Relaxed structures: NaZnSeH

One point defect at a time was put into NaZnSeH: Na vacancy (next to 6 Se); Na-on-Zn antisite; Se vacancy. The perfect cell has 32 atoms. Its lattice was held, and the atoms relaxed.

NaZnSeH (R-3m), relaxed in r2SCAN (our DFT code):
{"group": "R-3m", "cell": {"a": 3.957, "c": 32.31}, "sites": [["H", "6c", 0, 0, 0.1928], ["Na", "3a", 0, 0, 0], ["Na", "3b", 0, 0, 0.5], ["Se", "6c", 0, 0, 0.3941], ["Zn", "6c", 0, 0, 0.2425]]}

NaZnSeH (R-3m), relaxed in SOGGA (VASP):
{"group": "R-3m", "cell": {"a": 3.92, "c": 32.157}, "sites": [["H", "6c", 0, 0, 0.192], ["Na", "3a", 0, 0, 0], ["Na", "3b", 0, 0, 0.5], ["Se", "6c", 0, 0, 0.3942], ["Zn", "6c", 0, 0, 0.2422]]}

NaZnSeH (R-3m), relaxed in r2SCAN+D3(BJ)-ATM (our DFT code):
{"group": "R-3m", "cell": {"a": 3.941, "c": 31.892}, "sites": [["H", "6c", 0, 0, 0.192], ["Na", "3a", 0, 0, 0], ["Na", "3b", 0, 0, 0.5], ["Se", "6c", 0, 0, 0.394], ["Zn", "6c", 0, 0, 0.2422]]}

A neutral Na vacancy (next to 6 Se) in NaZnSeH (R-3m), 32-atom cell, relaxed in r2SCAN (our DFT code):
{"group": "R-3m", "cell": {"a": 7.914, "c": 32.31}, "sites": [["H", "6c", 0, 0, 0.1903], ["H", "18h", 0.0026, 0.5013, 0.1929], ["Na", "3b", 0, 0, 0.5], ["Na", "9d", 0, 0.5, 0.5], ["Na", "9e", 0, 0.5, 0], ["Se", "6c", 0, 0, 0.3945], ["Se", "18h", 0.0033, 0.5017, 0.3955], ["Zn", "6c", 0, 0, 0.2403], ["Zn", "18h", 0.003, 0.5015, 0.7572]]}

A neutral Na vacancy (next to 6 Se) in NaZnSeH (R-3m), 32-atom cell, relaxed in PBEsol (our DFT code):
{"group": "R-3m", "cell": {"a": 7.861, "c": 32.279}, "sites": [["H", "6c", 0, 0, 0.1897], ["H", "18h", 0.0025, 0.5012, 0.1923], ["Na", "3b", 0, 0, 0.5], ["Na", "9d", 0, 0.5, 0.5], ["Na", "9e", 0, 0.5, 0], ["Se", "6c", 0, 0, 0.3949], ["Se", "18h", 0.0034, 0.5017, 0.3958], ["Zn", "6c", 0, 0, 0.2398], ["Zn", "18h", 0.003, 0.5015, 0.7576]]}

A neutral Na vacancy (next to 6 Se) in NaZnSeH (R-3m), 32-atom cell, relaxed in SOGGA (VASP):
{"group": "R-3m", "cell": {"a": 7.841, "c": 32.157}, "sites": [["H", "6c", 0, 0, 0.1895], ["H", "18h", 0.0022, 0.5011, 0.192], ["Na", "3b", 0, 0, 0.5], ["Na", "9d", 0, 0.5, 0.5], ["Na", "9e", 0, 0.5, 0], ["Se", "6c", 0, 0, 0.3949], ["Se", "18h", 0.0032, 0.5016, 0.3956], ["Zn", "6c", 0, 0, 0.2399], ["Zn", "18h", 0.003, 0.5015, 0.7576]]}

A neutral Na vacancy (next to 6 Se) in NaZnSeH (R-3m), 32-atom cell, relaxed in r2SCAN+D3(BJ)-ATM (our DFT code):
{"group": "R-3m", "cell": {"a": 7.882, "c": 31.892}, "sites": [["H", "6c", 0, 0, 0.1899], ["H", "18h", 0.0019, 0.501, 0.1922], ["Na", "3b", 0, 0, 0.5], ["Na", "9d", 0, 0.5, 0.5], ["Na", "9e", 0, 0.5, 0], ["Se", "6c", 0, 0, 0.3944], ["Se", "18h", 0.0028, 0.5014, 0.3951], ["Zn", "6c", 0, 0, 0.2404], ["Zn", "18h", 0.0033, 0.5017, 0.7573]]}

A neutral Na-on-Zn antisite in NaZnSeH (R-3m), 32-atom cell, relaxed in r2SCAN (our DFT code) (doubtful: the result may have an error that comes from the set-up or the analysis):
{"group": "R3m", "cell": {"a": 7.914, "c": 32.31}, "sites": [["H", "3a", 0, 0, 0.1918], ["H", "3a", 0, 0, 0.8257], ["H", "9b", 0.0092, 0.5046, 0.8052], ["H", "9b", 0.0306, 0.5153, 0.1937], ["Na", "3a", 0, 0, 0.4947], ["Na", "3a", 0, 0, 0.7625], ["Na", "3a", 0, 0, 0.9967], ["Na", "9b", 0.0049, 0.5024, 0.5039], ["Na", "9b", 0.0056, 0.5028, 0.0003], ["Se", "3a", 0, 0, 0.3953], ["Se", "3a", 0, 0, 0.6105], ["Se", "9b", 0.1667, 0.3334, 0.9369], ["Se", "9b", 0.1735, 0.347, 0.7223], ["Zn", "3a", 0, 0, 0.2414], ["Zn", "9b", 0.0115, 0.5057, 0.2429], ["Zn", "9b", 0.0119, 0.506, 0.7554]]}

A neutral Na-on-Zn antisite in NaZnSeH (R-3m), 32-atom cell, relaxed in PBEsol (our DFT code) (doubtful: the result may have an error that comes from the set-up or the analysis):
{"group": "R3m", "cell": {"a": 7.861, "c": 32.279}, "sites": [["H", "3a", 0, 0, 0.1733], ["H", "3a", 0, 0, 0.8088], ["H", "9b", 0.1714, 0.3429, 0.5276], ["H", "9b", 0.181, 0.362, 0.1404], ["Na", "3a", 0, 0, 0.0032], ["Na", "3a", 0, 0, 0.2366], ["Na", "3a", 0, 0, 0.5051], ["Na", "9b", 0.1684, 0.3368, 0.8295], ["Na", "9b", 0.1696, 0.3393, 0.3331], ["Se", "3a", 0, 0, 0.39], ["Se", "3a", 0, 0, 0.6042], ["Se", "9b", 0, 0.5, 0.3967], ["Se", "9b", 0.0135, 0.5067, 0.6109], ["Zn", "3a", 0, 0, 0.7589], ["Zn", "9b", 0.1722, 0.3443, 0.0908], ["Zn", "9b", 0.1726, 0.3451, 0.5777]]}

A neutral Na-on-Zn antisite in NaZnSeH (R-3m), 32-atom cell, relaxed in SOGGA (VASP) (doubtful: the result may have an error that comes from the set-up or the analysis):
{"group": "R3m", "cell": {"a": 7.841, "c": 32.157}, "sites": [["H", "3a", 0, 0, 0.191], ["H", "3a", 0, 0, 0.8274], ["H", "9b", 0.0098, 0.5049, 0.806], ["H", "9b", 0.0286, 0.5143, 0.1926], ["Na", "3a", 0, 0, 0.4947], ["Na", "3a", 0, 0, 0.7638], ["Na", "3a", 0, 0, 0.9967], ["Na", "9b", 0.0026, 0.5013, 0.5039], ["Na", "9b", 0.0065, 0.5032, 0.0002], ["Se", "3a", 0, 0, 0.3957], ["Se", "3a", 0, 0, 0.6101], ["Se", "9b", 0.0001, 0.5001, 0.6034], ["Se", "9b", 0.1732, 0.3464, 0.7223], ["Zn", "3a", 0, 0, 0.2411], ["Zn", "9b", 0.0111, 0.5056, 0.2424], ["Zn", "9b", 0.012, 0.506, 0.7557]]}

A neutral Na-on-Zn antisite in NaZnSeH (R-3m), 32-atom cell, relaxed in r2SCAN+D3(BJ)-ATM (our DFT code) (doubtful: the result may have an error that comes from the set-up or the analysis):
{"group": "R3m", "cell": {"a": 7.882, "c": 31.892}, "sites": [["H", "3a", 0, 0, 0.1734], ["H", "3a", 0, 0, 0.8091], ["H", "9b", 0.1712, 0.3425, 0.5272], ["H", "9b", 0.1816, 0.3631, 0.1406], ["Na", "3a", 0, 0, 0.0033], ["Na", "3a", 0, 0, 0.2371], ["Na", "3a", 0, 0, 0.505], ["Na", "9b", 0.1686, 0.3372, 0.8299], ["Na", "9b", 0.1696, 0.3393, 0.3331], ["Se", "3a", 0, 0, 0.3896], ["Se", "3a", 0, 0, 0.6046], ["Se", "9b", 0, 0.5, 0.3963], ["Se", "9b", 0.013, 0.5065, 0.6109], ["Zn", "3a", 0, 0, 0.7589], ["Zn", "9b", 0.1722, 0.3443, 0.0908], ["Zn", "9b", 0.1726, 0.3451, 0.5776]]}

A neutral Se vacancy in NaZnSeH (R-3m), 32-atom cell, relaxed in r2SCAN (our DFT code):
{"group": "R3m", "cell": {"a": 7.914, "c": 32.31}, "sites": [["H", "3a", 0, 0, 0.1937], ["H", "3a", 0, 0, 0.8076], ["H", "9b", 0.0113, 0.5056, 0.8058], ["H", "9b", 0.0368, 0.5184, 0.1954], ["Na", "3a", 0, 0, 0.4941], ["Na", "3a", 0, 0, 0.9979], ["Na", "9b", 0.0111, 0.5055, 0.9988], ["Na", "9b", 0.1679, 0.3359, 0.8371], ["Se", "3a", 0, 0, 0.3951], ["Se", "9b", 0.0032, 0.5016, 0.3919], ["Se", "9b", 0.0034, 0.5017, 0.6044], ["Zn", "3a", 0, 0, 0.2437], ["Zn", "3a", 0, 0, 0.7574], ["Zn", "9b", 0.0066, 0.5033, 0.7562], ["Zn", "9b", 0.0523, 0.5262, 0.2455]]}

A neutral Se vacancy in NaZnSeH (R-3m), 32-atom cell, relaxed in PBEsol (our DFT code):
{"group": "R3m", "cell": {"a": 7.861, "c": 32.279}, "sites": [["H", "3a", 0, 0, 0.1919], ["H", "3a", 0, 0, 0.8066], ["H", "9b", 0.172, 0.344, 0.5271], ["H", "9b", 0.1852, 0.3704, 0.1383], ["Na", "3a", 0, 0, 0.0017], ["Na", "3a", 0, 0, 0.5059], ["Na", "9b", 0.0022, 0.5011, 0.4965], ["Na", "9b", 0.1713, 0.3425, 0.335], ["Se", "3a", 0, 0, 0.605], ["Se", "9b", 0.1684, 0.3368, 0.941], ["Se", "9b", 0.1688, 0.3376, 0.7291], ["Zn", "3a", 0, 0, 0.2422], ["Zn", "3a", 0, 0, 0.7564], ["Zn", "9b", 0.1697, 0.3393, 0.577], ["Zn", "9b", 0.1923, 0.3847, 0.088]]}

A neutral Se vacancy in NaZnSeH (R-3m), 32-atom cell, relaxed in SOGGA (VASP):
{"group": "R3m", "cell": {"a": 7.841, "c": 32.157}, "sites": [["H", "3a", 0, 0, 0.1932], ["H", "3a", 0, 0, 0.8085], ["H", "9b", 0.0105, 0.5053, 0.8065], ["H", "9b", 0.0378, 0.5189, 0.1949], ["Na", "3a", 0, 0, 0.4937], ["Na", "3a", 0, 0, 0.9985], ["Na", "9b", 0.0078, 0.5039, 0.9982], ["Na", "9b", 0.1677, 0.3353, 0.8369], ["Se", "3a", 0, 0, 0.3947], ["Se", "9b", 0.0037, 0.5018, 0.3923], ["Se", "9b", 0.0049, 0.5024, 0.6042], ["Zn", "3a", 0, 0, 0.2436], ["Zn", "3a", 0, 0, 0.7579], ["Zn", "9b", 0.0058, 0.5029, 0.7564], ["Zn", "9b", 0.0525, 0.5263, 0.2454]]}

A neutral Se vacancy in NaZnSeH (R-3m), 32-atom cell, relaxed in r2SCAN+D3(BJ)-ATM (our DFT code):
{"group": "R3m", "cell": {"a": 7.882, "c": 31.892}, "sites": [["H", "3a", 0, 0, 0.1914], ["H", "3a", 0, 0, 0.8071], ["H", "9b", 0.1724, 0.3447, 0.5268], ["H", "9b", 0.1856, 0.3711, 0.1385], ["Na", "3a", 0, 0, 0.0021], ["Na", "3a", 0, 0, 0.5062], ["Na", "9b", 0.0019, 0.501, 0.4962], ["Na", "9b", 0.1719, 0.3439, 0.3347], ["Se", "3a", 0, 0, 0.6051], ["Se", "9b", 0.1684, 0.3369, 0.9415], ["Se", "9b", 0.1686, 0.3372, 0.729], ["Zn", "3a", 0, 0, 0.2422], ["Zn", "3a", 0, 0, 0.7566], ["Zn", "9b", 0.17, 0.34, 0.5769], ["Zn", "9b", 0.1944, 0.3887, 0.0879]]}
